Relaxed structures: Co6Sn5Al

Biaxial strain was applied to Co6Sn5Al in the (010) plane. Positive strain is tensile. Indices refer to the conventional cell of the ordered crystal (Cmmm). On the cubic axes of the simpler crystal in which Al and Sn aren't told apart, (010) is of the type {110}. The atoms and the rest of the lattice relaxed, so that the only stress is the imposed one.

Co6Sn5Al (Cmmm), +1.2% biaxial strain in the (010) plane, spin-polarized, relaxed in r2SCAN:
{"group": "Cmmm", "cell": {"a": 4.405, "b": 12.912, "c": 6.224}, "sites": [["Al", "2c", 0, 0.5, 0.5], ["Co", "4k", 0, 0, 0.2532], ["Co", "8n", 0, 0.3354, 0.2585], ["Sn", "2b", 0, 0.5, 0], ["Sn", "4i", 0, 0.1675, 0], ["Sn", "4j", 0, 0.1616, 0.5]]}

Co6Sn5Al (Cmmm), +1.2% biaxial strain in the (010) plane, spin-polarized, relaxed in PBEsol:
{"group": "Cmmm", "cell": {"a": 4.348, "b": 12.741, "c": 6.26}, "sites": [["Al", "2c", 0, 0.5, 0.5], ["Co", "4k", 0, 0, 0.2537], ["Co", "8n", 0, 0.336, 0.2623], ["Sn", "2b", 0, 0.5, 0], ["Sn", "4i", 0, 0.1679, 0], ["Sn", "4j", 0, 0.1616, 0.5]]}

Co6Sn5Al (Cmmm), +2.4% biaxial strain in the (010) plane, spin-polarized, relaxed in r2SCAN:
{"group": "Cmmm", "cell": {"a": 4.457, "b": 12.739, "c": 6.298}, "sites": [["Al", "2c", 0, 0.5, 0.5], ["Co", "4k", 0, 0, 0.2512], ["Co", "8n", 0, 0.3355, 0.2599], ["Sn", "2b", 0, 0.5, 0], ["Sn", "4i", 0, 0.1679, 0], ["Sn", "4j", 0, 0.1616, 0.5]]}

Co6Sn5Al (Cmmm), +2.4% biaxial strain in the (010) plane, spin-polarized, relaxed in PBEsol:
{"group": "Cmmm", "cell": {"a": 4.399, "b": 12.548, "c": 6.334}, "sites": [["Al", "2c", 0, 0.5, 0.5], ["Co", "4k", 0, 0, 0.25], ["Co", "8n", 0, 0.336, 0.2651], ["Sn", "2b", 0, 0.5, 0], ["Sn", "4i", 0, 0.1686, 0], ["Sn", "4j", 0, 0.1611, 0.5]]}

Co6Sn5Al (Cmmm), +3.6% biaxial strain in the (010) plane, spin-polarized, relaxed in r2SCAN:
{"group": "Cmmm", "cell": {"a": 4.509, "b": 12.583, "c": 6.372}, "sites": [["Al", "2c", 0, 0.5, 0.5], ["Co", "4k", 0, 0, 0.2492], ["Co", "8n", 0, 0.3356, 0.2615], ["Sn", "2b", 0, 0.5, 0], ["Sn", "4i", 0, 0.1685, 0], ["Sn", "4j", 0, 0.1614, 0.5]]}

Co6Sn5Al (Cmmm), +3.6% biaxial strain in the (010) plane, spin-polarized, relaxed in PBEsol:
{"group": "Cmmm", "cell": {"a": 4.451, "b": 12.37, "c": 6.408}, "sites": [["Al", "2c", 0, 0.5, 0.5], ["Co", "4k", 0, 0, 0.2442], ["Co", "8n", 0, 0.336, 0.2682], ["Sn", "2b", 0, 0.5, 0], ["Sn", "4i", 0, 0.1698, 0], ["Sn", "4j", 0, 0.16, 0.5]]}

Co6Sn5Al (Cmmm), +3.6% biaxial strain in the (010) plane, other dimensions held, spin-polarized, relaxed in r2SCAN:
{"group": "Cmmm", "cell": {"a": 4.509, "b": 13.105, "c": 6.372}, "sites": [["Al", "2c", 0, 0.5, 0.5], ["Co", "4k", 0, 0, 0.253], ["Co", "8n", 0, 0.3359, 0.2604], ["Sn", "2b", 0, 0.5, 0], ["Sn", "4i", 0, 0.1676, 0], ["Sn", "4j", 0, 0.1613, 0.5]]}

Co6Sn5Al (Cmmm), +3.6% biaxial strain in the (010) plane, other dimensions held, spin-polarized, relaxed in PBEsol:
{"group": "Cmmm", "cell": {"a": 4.451, "b": 12.951, "c": 6.408}, "sites": [["Al", "2c", 0, 0.5, 0.5], ["Co", "4k", 0, 0, 0.2538], ["Co", "8n", 0, 0.3363, 0.2655], ["Sn", "2b", 0, 0.5, 0], ["Sn", "4i", 0, 0.168, 0], ["Sn", "4j", 0, 0.1612, 0.5]]}
